Crystal record: Ba2BiAs5 (Cm)

This crystal was modelled from BaAs3 (C2/m) by replacing 16.7% of the As by Bi in an ordered pattern.

The geometry is from r2SCAN (VASP, 520 eV cutoff) under symmetry constraints. Single-point runs followed with the hybrid HSE06 (VASP). Values from PBEsol (VASP) and the machine-learned potential MACE-MPA-0 follow a separate relaxation.

Computing times, on virtual CPUs of a shared Intel Xeon server
Method | k-points | One run
r2SCAN (VASP) | 6×6×7 | not given
r2SCAN (GPAW) | 6×6×7 | 3.5 min on 8 CPUs
PBEsol (VASP) | 6×6×7 | not given
HSE06 (VASP) | 6×6×6 | not given
MACE-MPA-0 | n/a | under 1 s on 1 CPU
One run is the wall time to compute the 8-atom cell from scratch, at fixed geometry with those k-points, plus any analysis of its bands, orbitals and charges, which differs between methods. HSE06 (VASP) takes its exact exchange from every second k-point along each axis.

HSE06 tends to make a metal's bands too wide and its moments too large, so a GGA is often nearer to measurement. The density of states is a broadened average over interpolated bands, and can be 20% or more from the value at the Fermi level itself.

The crystal is monoclinic (Cm). Its primitive cell in POSCAR format:
Ba2BiAs5
1.0
-2.0554 -4.0077 -4.7576
-2.0554 4.0077 -4.7576
6.1871 0 -0.0589
Bi As Ba
1 5 2
Direct
0.5034 0.5034 0.2187
0.5048 0.5048 0.7733
0.9002 0.3851 0.8111
0.0657 0.6287 0.1823
0.6287 0.0657 0.1823
0.3851 0.9002 0.8111
0.1627 0.1627 0.3369
0.8493 0.8493 0.6843

Formation energy (eV/atom): r2SCAN gives −0.751, PBEsol gives −0.612, MACE-MPA-0 gives −0.600
Volume per atom (Å³): r2SCAN gives 29.61, PBEsol gives 28.03, MACE-MPA-0 gives 29.85
Bulk modulus (GPa): MACE-MPA-0 gives 32
Density of states within 0.4 eV of E_F (states/eV per atom): r2SCAN gives 0.11, HSE06 gives 0.06, PBEsol gives 0.20

It has no band gap in r2SCAN, and the states at the Fermi level are mainly As p. It has none in HSE06 either.

At 0 K, MACE-MPA-0 finds no imaginary vibration in a supercell of 64 atoms.